Relaxed structures: Rh2Ni2Mg3In

Biaxial strain was applied to Rh2Ni2Mg3In in the (100) plane. Positive strain is tensile. Indices refer to the conventional cell of the ordered crystal (Fmmm). On the tetragonal axes of the simpler crystal in which In and Mg aren't told apart, (100) is of the type {001}. The atoms and the rest of the lattice relaxed, so that the only stress is the imposed one.

Rh2Ni2Mg3In (Fmmm), relaxed in LDA (VASP):
{"group": "Fmmm", "cell": {"a": 6.189, "b": 8.455, "c": 8.591}, "sites": [["In", "4a", 0, 0, 0], ["Mg", "4b", 0, 0, 0.5], ["Mg", "8c", 0, 0.25, 0.25], ["Ni", "8e", 0.25, 0.25, 0], ["Rh", "8d", 0.25, 0, 0.25]]}

Rh2Ni2Mg3In (Fmmm), relaxed in r2SCAN+rVV10 (our DFT code):
{"group": "Fmmm", "cell": {"a": 6.236, "b": 8.548, "c": 8.68}, "sites": [["In", "4a", 0, 0, 0], ["Mg", "4b", 0, 0, 0.5], ["Mg", "8c", 0, 0.25, 0.25], ["Ni", "8e", 0.25, 0.25, 0], ["Rh", "8d", 0.25, 0, 0.25]]}

Rh2Ni2Mg3In (Fmmm), relaxed in MS-PBEl (VASP):
{"group": "Fmmm", "cell": {"a": 6.275, "b": 8.618, "c": 8.723}, "sites": [["In", "4a", 0, 0, 0], ["Mg", "4b", 0, 0, 0.5], ["Mg", "8c", 0, 0.25, 0.25], ["Ni", "8e", 0.25, 0.25, 0], ["Rh", "8d", 0.25, 0, 0.25]]}

Rh2Ni2Mg3In (Fmmm), relaxed in HSE03 (our DFT code):
{"group": "Fmmm", "cell": {"a": 6.256, "b": 8.593, "c": 8.708}, "sites": [["In", "4a", 0, 0, 0], ["Mg", "4b", 0, 0, 0.5], ["Mg", "8c", 0, 0.25, 0.25], ["Ni", "8e", 0.25, 0.25, 0], ["Rh", "8d", 0.25, 0, 0.25]]}

Rh2Ni2Mg3In (Fmmm), relaxed in optB88-vdW (CP2K):
{"group": "Fmmm", "cell": {"a": 6.374, "b": 8.721, "c": 8.748}, "sites": [["In", "4a", 0, 0, 0], ["Mg", "4b", 0, 0, 0.5], ["Mg", "8c", 0, 0.25, 0.25], ["Ni", "8e", 0.25, 0.25, 0], ["Rh", "8d", 0.25, 0, 0.25]]}

Rh2Ni2Mg3In (Fmmm), -3% biaxial strain in the (100) plane, relaxed in r2SCAN (our DFT code):
{"group": "Fmmm", "cell": {"a": 6.479, "b": 8.322, "c": 8.447}, "sites": [["In", "4a", 0, 0, 0], ["Mg", "4b", 0, 0, 0.5], ["Mg", "8c", 0, 0.25, 0.25], ["Ni", "8e", 0.25, 0.25, 0], ["Rh", "8d", 0.25, 0, 0.25]]}

Rh2Ni2Mg3In (Fmmm), -3% biaxial strain in the (100) plane, relaxed in PBEsol (our DFT code):
{"group": "Fmmm", "cell": {"a": 6.493, "b": 8.296, "c": 8.412}, "sites": [["In", "4a", 0, 0, 0], ["Mg", "4b", 0, 0, 0.5], ["Mg", "8c", 0, 0.25, 0.25], ["Ni", "8e", 0.25, 0.25, 0], ["Rh", "8d", 0.25, 0, 0.25]]}

Rh2Ni2Mg3In (Fmmm), -3% biaxial strain in the (100) plane, relaxed in r2SCAN+rVV10 (our DFT code):
{"group": "Fmmm", "cell": {"a": 6.457, "b": 8.293, "c": 8.42}, "sites": [["In", "4a", 0, 0, 0], ["Mg", "4b", 0, 0, 0.5], ["Mg", "8c", 0, 0.25, 0.25], ["Ni", "8e", 0.25, 0.25, 0], ["Rh", "8d", 0.25, 0, 0.25]]}

Rh2Ni2Mg3In (Fmmm), -3% biaxial strain in the (100) plane, relaxed in HSE03 (our DFT code):
{"group": "Fmmm", "cell": {"a": 6.451, "b": 8.335, "c": 8.447}, "sites": [["In", "4a", 0, 0, 0], ["Mg", "4b", 0, 0, 0.5], ["Mg", "8c", 0, 0.25, 0.25], ["Ni", "8e", 0.25, 0.25, 0], ["Rh", "8d", 0.25, 0, 0.25]]}

Rh2Ni2Mg3In (Fmmm), -1.5% biaxial strain in the (100) plane, relaxed in r2SCAN (our DFT code):
{"group": "Fmmm", "cell": {"a": 6.357, "b": 8.451, "c": 8.578}, "sites": [["In", "4a", 0, 0, 0], ["Mg", "4b", 0, 0, 0.5], ["Mg", "8c", 0, 0.25, 0.25], ["Ni", "8e", 0.25, 0.25, 0], ["Rh", "8d", 0.25, 0, 0.25]]}

Rh2Ni2Mg3In (Fmmm), -1.5% biaxial strain in the (100) plane, relaxed in PBEsol (our DFT code):
{"group": "Fmmm", "cell": {"a": 6.355, "b": 8.424, "c": 8.542}, "sites": [["In", "4a", 0, 0, 0], ["Mg", "4b", 0, 0, 0.5], ["Mg", "8c", 0, 0.25, 0.25], ["Ni", "8e", 0.25, 0.25, 0], ["Rh", "8d", 0.25, 0, 0.25]]}

Rh2Ni2Mg3In (Fmmm), -1.5% biaxial strain in the (100) plane, relaxed in r2SCAN+rVV10 (our DFT code):
{"group": "Fmmm", "cell": {"a": 6.335, "b": 8.421, "c": 8.551}, "sites": [["In", "4a", 0, 0, 0], ["Mg", "4b", 0, 0, 0.5], ["Mg", "8c", 0, 0.25, 0.25], ["Ni", "8e", 0.25, 0.25, 0], ["Rh", "8d", 0.25, 0, 0.25]]}

Rh2Ni2Mg3In (Fmmm), -1.5% biaxial strain in the (100) plane, relaxed in HSE03 (our DFT code):
{"group": "Fmmm", "cell": {"a": 6.349, "b": 8.464, "c": 8.578}, "sites": [["In", "4a", 0, 0, 0], ["Mg", "4b", 0, 0, 0.5], ["Mg", "8c", 0, 0.25, 0.25], ["Ni", "8e", 0.25, 0.25, 0], ["Rh", "8d", 0.25, 0, 0.25]]}

Rh2Ni2Mg3In (Fmmm), +1.5% biaxial strain in the (100) plane, relaxed in r2SCAN (our DFT code):
{"group": "Fmmm", "cell": {"a": 6.168, "b": 8.708, "c": 8.839}, "sites": [["In", "4a", 0, 0, 0], ["Mg", "4b", 0, 0, 0.5], ["Mg", "8c", 0, 0.25, 0.25], ["Ni", "8e", 0.25, 0.25, 0], ["Rh", "8d", 0.25, 0, 0.25]]}

Rh2Ni2Mg3In (Fmmm), +1.5% biaxial strain in the (100) plane, relaxed in PBEsol (our DFT code):
{"group": "Fmmm", "cell": {"a": 6.151, "b": 8.681, "c": 8.802}, "sites": [["In", "4a", 0, 0, 0], ["Mg", "4b", 0, 0, 0.5], ["Mg", "8c", 0, 0.25, 0.25], ["Ni", "8e", 0.25, 0.25, 0], ["Rh", "8d", 0.25, 0, 0.25]]}

Rh2Ni2Mg3In (Fmmm), +1.5% biaxial strain in the (100) plane, relaxed in r2SCAN+rVV10 (our DFT code):
{"group": "Fmmm", "cell": {"a": 6.147, "b": 8.677, "c": 8.811}, "sites": [["In", "4a", 0, 0, 0], ["Mg", "4b", 0, 0, 0.5], ["Mg", "8c", 0, 0.25, 0.25], ["Ni", "8e", 0.25, 0.25, 0], ["Rh", "8d", 0.25, 0, 0.25]]}

Rh2Ni2Mg3In (Fmmm), +1.5% biaxial strain in the (100) plane, relaxed in HSE03 (our DFT code):
{"group": "Fmmm", "cell": {"a": 6.177, "b": 8.722, "c": 8.839}, "sites": [["In", "4a", 0, 0, 0], ["Mg", "4b", 0, 0, 0.5], ["Mg", "8c", 0, 0.25, 0.25], ["Ni", "8e", 0.25, 0.25, 0], ["Rh", "8d", 0.25, 0, 0.25]]}

Rh2Ni2Mg3In (Fmmm), +3% biaxial strain in the (100) plane, relaxed in r2SCAN (our DFT code):
{"group": "Fmmm", "cell": {"a": 6.091, "b": 8.837, "c": 8.97}, "sites": [["In", "4a", 0, 0, 0], ["Mg", "4b", 0, 0, 0.5], ["Mg", "8c", 0, 0.25, 0.25], ["Ni", "8e", 0.25, 0.25, 0], ["Rh", "8d", 0.25, 0, 0.25]]}

Rh2Ni2Mg3In (Fmmm), +3% biaxial strain in the (100) plane, relaxed in PBEsol (our DFT code):
{"group": "Fmmm", "cell": {"a": 6.067, "b": 8.809, "c": 8.932}, "sites": [["In", "4a", 0, 0, 0], ["Mg", "4b", 0, 0, 0.5], ["Mg", "8c", 0, 0.25, 0.25], ["Ni", "8e", 0.25, 0.25, 0], ["Rh", "8d", 0.25, 0, 0.25]]}

Rh2Ni2Mg3In (Fmmm), +3% biaxial strain in the (100) plane, relaxed in LDA (VASP):
{"group": "Fmmm", "cell": {"a": 6.008, "b": 8.709, "c": 8.848}, "sites": [["In", "4a", 0, 0, 0], ["Mg", "4b", 0, 0, 0.5], ["Mg", "8c", 0, 0.25, 0.25], ["Ni", "8e", 0.25, 0.25, 0], ["Rh", "8d", 0.25, 0, 0.25]]}

Rh2Ni2Mg3In (Fmmm), +3% biaxial strain in the (100) plane, relaxed in r2SCAN+rVV10 (our DFT code):
{"group": "Fmmm", "cell": {"a": 6.069, "b": 8.806, "c": 8.941}, "sites": [["In", "4a", 0, 0, 0], ["Mg", "4b", 0, 0, 0.5], ["Mg", "8c", 0, 0.25, 0.25], ["Ni", "8e", 0.25, 0.25, 0], ["Rh", "8d", 0.25, 0, 0.25]]}

Rh2Ni2Mg3In (Fmmm), +3% biaxial strain in the (100) plane, relaxed in MS-PBEl (VASP):
{"group": "Fmmm", "cell": {"a": 6.109, "b": 8.876, "c": 8.984}, "sites": [["In", "4a", 0, 0, 0], ["Mg", "4b", 0, 0, 0.5], ["Mg", "8c", 0, 0.25, 0.25], ["Ni", "8e", 0.25, 0.25, 0], ["Rh", "8d", 0.25, 0, 0.25]]}

Rh2Ni2Mg3In (Fmmm), +3% biaxial strain in the (100) plane, relaxed in HSE03 (our DFT code):
{"group": "Fmmm", "cell": {"a": 6.108, "b": 8.851, "c": 8.969}, "sites": [["In", "4a", 0, 0, 0], ["Mg", "4b", 0, 0, 0.5], ["Mg", "8c", 0, 0.25, 0.25], ["Ni", "8e", 0.25, 0.25, 0], ["Rh", "8d", 0.25, 0, 0.25]]}

Rh2Ni2Mg3In (Fmmm), +3% biaxial strain in the (100) plane, relaxed in HSE06 (our DFT code):
{"group": "Fmmm", "cell": {"a": 6.104, "b": 8.844, "c": 8.961}, "sites": [["In", "4a", 0, 0, 0], ["Mg", "4b", 0, 0, 0.5], ["Mg", "8c", 0, 0.25, 0.25], ["Ni", "8e", 0.25, 0.25, 0], ["Rh", "8d", 0.25, 0, 0.25]]}

Rh2Ni2Mg3In (Fmmm), +3% biaxial strain in the (100) plane, relaxed in optB88-vdW (CP2K):
{"group": "Fmmm", "cell": {"a": 6.186, "b": 8.983, "c": 9.01}, "sites": [["In", "4a", 0, 0, 0], ["Mg", "4b", 0, 0, 0.5], ["Mg", "8c", 0, 0.25, 0.25], ["Ni", "8e", 0.25, 0.25, 0], ["Rh", "8d", 0.25, 0, 0.25]]}

Rh2Ni2Mg3In (Fmmm), +3% biaxial strain in the (100) plane, other dimensions held, relaxed in r2SCAN (our DFT code):
{"group": "Fmmm", "cell": {"a": 6.257, "b": 8.837, "c": 8.97}, "sites": [["In", "4a", 0, 0, 0], ["Mg", "4b", 0, 0, 0.5], ["Mg", "8c", 0, 0.25, 0.25], ["Ni", "8e", 0.25, 0.25, 0], ["Rh", "8d", 0.25, 0, 0.25]]}

Rh2Ni2Mg3In (Fmmm), +3% biaxial strain in the (100) plane, other dimensions held, relaxed in PBEsol (our DFT code):
{"group": "Fmmm", "cell": {"a": 6.246, "b": 8.809, "c": 8.932}, "sites": [["In", "4a", 0, 0, 0], ["Mg", "4b", 0, 0, 0.5], ["Mg", "8c", 0, 0.25, 0.25], ["Ni", "8e", 0.25, 0.25, 0], ["Rh", "8d", 0.25, 0, 0.25]]}

Rh2Ni2Mg3In (Fmmm), +3% biaxial strain in the (100) plane, other dimensions held, relaxed in r2SCAN+rVV10 (our DFT code):
{"group": "Fmmm", "cell": {"a": 6.234, "b": 8.806, "c": 8.941}, "sites": [["In", "4a", 0, 0, 0], ["Mg", "4b", 0, 0, 0.5], ["Mg", "8c", 0, 0.25, 0.25], ["Ni", "8e", 0.25, 0.25, 0], ["Rh", "8d", 0.25, 0, 0.25]]}

Rh2Ni2Mg3In (Fmmm), +3% biaxial strain in the (100) plane, other dimensions held, relaxed in HSE03 (our DFT code):
{"group": "Fmmm", "cell": {"a": 6.256, "b": 8.851, "c": 8.969}, "sites": [["In", "4a", 0, 0, 0], ["Mg", "4b", 0, 0, 0.5], ["Mg", "8c", 0, 0.25, 0.25], ["Ni", "8e", 0.25, 0.25, 0], ["Rh", "8d", 0.25, 0, 0.25]]}
